Tetragonal Na2NiO2 from first principles

Na2NiO2 was built from K2NiO2 (I4/mmm) by replacing K by Na.

The geometry is from PBEsol (VASP, 520 eV cutoff) under symmetry constraints. Single-point runs followed with r2SCAN (VASP). Values from the machine-learned potential PET-OMat-S follow a separate relaxation.

Computing times, on virtual CPUs of a shared server
Method | k-points | One run
PBEsol (VASP) | 11×11×11 | 2.8 min on 2 CPUs
r2SCAN (VASP) | 11×11×11 | 11 min on 4 CPUs
PET-OMat-S | n/a | under 1 s on 1 CPU
One run is the wall time to compute the 5-atom cell from scratch, at fixed geometry with those k-points, plus any analysis of its bands, orbitals and charges, which differs between methods.

The density of states is a broadened average over interpolated bands, and can be 20% or more from the value at the Fermi level itself. The orbitals' densities at the program's own Fermi level add up to more than the PBEsol density of states. Two such values in three are over 10% too low, and some by half. Bulk Na2NiO2 was computed with parallel spins. At its relaxed geometry under PBEsol, the lower of two antiparallel starts ends about 30 meV per magnetic atom lower, so the moment, gap and stability given are not the ground state's.

data_Na2NiO2
_symmetry_space_group_name_H-M 'I4/mmm'
_symmetry_Int_Tables_number 139
_cell_length_a 3.412
_cell_length_b 3.412
_cell_length_c 11.946
_cell_angle_alpha 90
_cell_angle_beta 90
_cell_angle_gamma 90
loop_
_atom_site_label
_atom_site_fract_x
_atom_site_fract_y
_atom_site_fract_z
O1 0 0 0.1418
Na1 0 0 0.3392
Ni1 0 0 0

Property | Method and value
Band gap (eV) | PBEsol gives 0.00, r2SCAN gives 0.86
Formation energy (eV/atom) | PBEsol gives −1.144
Spin moment per atom (μB) | PBEsol gives 0.40, r2SCAN gives 0.40
Volume per atom (Å³) | PBEsol gives 13.91, PET-OMat-S gives 14.48
Bulk modulus (GPa) | PET-OMat-S gives 46
Density of states at E_F (states/eV per atom) | PBEsol gives 0.19

It has no band gap in PBEsol, and the states at the Fermi level are mainly Ni d and O p.

At 0 K, PET-OMat-S finds a vibration that is very soft or unstable.